Trigonal LiVS3 from first principles

LiVS3 was built from LiNbS3 (R3c; itself made from LiTaO3 by substitution) by replacing Nb by V.

Structure relaxed by PBE in the program VASP. Also run on that structure: PBEsol (GPAW). Relaxed separately: the machine-learned potential PET-MAD-S 1.6.

Computing times, on virtual CPUs of a shared server
Method | k-points | One run
PBE (VASP) | 5×5×5 | not given
PBEsol (GPAW) | 5×5×5 | 1.7 min on 2 CPUs
PET-MAD-S 1.6 | n/a | under 1 s on 1 CPU
One run is the wall time to compute the 10-atom cell from scratch, at fixed geometry with those k-points, plus any analysis of its bands, orbitals and charges, which differs between methods.

The formation energy's elemental references include the S8 molecule. In PBE, the conduction edge lies off the points of symmetry and was only roughly located, which at times puts the electron mass 10% or more off.

Band gap (eV): PBE gives 0.39, PBEsol gives 0.36
Formation energy (eV/atom): PBE gives −0.759, PET-MAD-S 1.6 gives −0.935
Volume per atom (Å³): PBE gives 17.70, PET-MAD-S 1.6 gives 17.72
Harmonic-mean electron mass (m_e): PBE gives 1.336, PBEsol gives 1.220
Harmonic-mean hole mass (m_e): PBE gives 0.67, PBEsol gives 0.65

In PBE the gap is indirect; the valence edge is mainly S p; the conduction edge is mainly V d.

At 0 K, PET-MAD-S 1.6 finds it unstable against strain.

The crystal is trigonal (R3c). Its primitive cell in extended XYZ format, in Å:
10
Lattice="-3.0743 1.7749 -5.4059 3.0743 1.7749 -5.4059 0 -3.5499 -5.4059" pbc="T T T"
Li 0 0 -4.785
Li 0 0 -12.894
S -0.821 1.747 -9.144
S 1.151 1.613 -6.441
S -1.972 0.19 -6.441
S 0.821 -1.803 -6.441
S 1.923 -0.162 -9.144
S -1.102 -1.585 -9.144
V 0 0 -0.026
V 0 0 -8.135

Li has 6 S at 2.48 to 2.58 Å; V has 6 S at 2.18 to 2.61 Å.